Relaxed structures: GeSi3

In GeSi3, one Si atom in 24 (next to 1 Ge and 3 Si) was replaced by B, As or In. All runs used one cell of 32 atoms, in which the atoms and the lattice relaxed.

GeSi3 (P-6m2), relaxed in PBEsol (GPAW):
{"group": "P-6m2", "cell": {"a": 3.874, "c": 12.775}, "sites": [["Ge", "2g", 0, 0, 0.3426], ["Si", "2g", 0, 0, 0.1533], ["Si", "2i", "2/3", "1/3", 0.0929], ["Si", "2i", "2/3", "1/3", 0.4077]]}

B substituting for Si (next to 1 Ge and 3 Si) in GeSi3 (P-6m2), 1 in 24, relaxed in PBEsol (GPAW):
{"group": "P3m1", "cell": {"a": 7.658, "c": 12.699}, "sites": [["B", "1a", 0, 0, 0.8482], ["Ge", "1a", 0, 0, 0.3415], ["Ge", "1a", 0, 0, 0.6798], ["Ge", "3d", 0.0005, 0.5003, 0.6599], ["Ge", "3d", 0.0021, 0.501, 0.3408], ["Si", "1a", 0, 0, 0.1535], ["Si", "1c", "2/3", "1/3", 0.0913], ["Si", "1c", "2/3", "1/3", 0.4071], ["Si", "1c", "2/3", "1/3", 0.5917], ["Si", "1c", "2/3", "1/3", 0.9052], ["Si", "3d", 0.0026, 0.5013, 0.1506], ["Si", "3d", 0.0044, 0.5022, 0.8491], ["Si", "3d", 0.1504, 0.3009, 0.8998], ["Si", "3d", 0.1628, 0.3256, 0.596], ["Si", "3d", 0.165, 0.3301, 0.0866], ["Si", "3d", 0.1658, 0.3316, 0.411]]}

As substituting for Si (next to 1 Ge and 3 Si) in GeSi3 (P-6m2), 1 in 24, relaxed in PBEsol (GPAW):
{"group": "P3m1", "cell": {"a": 7.773, "c": 12.735}, "sites": [["As", "1a", 0, 0, 0.8488], ["Ge", "1a", 0, 0, 0.3414], ["Ge", "1a", 0, 0, 0.6528], ["Ge", "3d", 0.5, 0, 0.3427], ["Ge", "3d", 0.5006, 0.0012, 0.6574], ["Si", "1a", 0, 0, 0.1512], ["Si", "1c", "2/3", "1/3", 0.0941], ["Si", "1c", "2/3", "1/3", 0.4068], ["Si", "1c", "2/3", "1/3", 0.5917], ["Si", "1c", "2/3", "1/3", 0.9085], ["Si", "3d", 0.1663, 0.3326, 0.407], ["Si", "3d", 0.1671, 0.3342, 0.0938], ["Si", "3d", 0.1678, 0.3356, 0.5928], ["Si", "3d", 0.1725, 0.345, 0.9088], ["Si", "3d", 0.5001, 0.0003, 0.1527], ["Si", "3d", 0.5013, 0.0026, 0.8464]]}

In substituting for Si (next to 1 Ge and 3 Si) in GeSi3 (P-6m2), 1 in 24, relaxed in PBEsol (GPAW):
{"group": "P3m1", "cell": {"a": 7.775, "c": 12.889}, "sites": [["Ge", "1a", 0, 0, 0.3416], ["Ge", "1a", 0, 0, 0.6461], ["Ge", "3d", 0.0019, 0.501, 0.6578], ["Ge", "3d", 0.5014, 0.0029, 0.3422], ["In", "1a", 0, 0, 0.843], ["Si", "1a", 0, 0, 0.1527], ["Si", "1c", "2/3", "1/3", 0.0914], ["Si", "1c", "2/3", "1/3", 0.411], ["Si", "1c", "2/3", "1/3", 0.5947], ["Si", "1c", "2/3", "1/3", 0.9066], ["Si", "3d", 0.0017, 0.5008, 0.8464], ["Si", "3d", 0.1678, 0.3355, 0.5882], ["Si", "3d", 0.1679, 0.3357, 0.4057], ["Si", "3d", 0.1686, 0.3372, 0.0953], ["Si", "3d", 0.1753, 0.3505, 0.9133], ["Si", "3d", 0.5013, 0.0025, 0.1554]]}
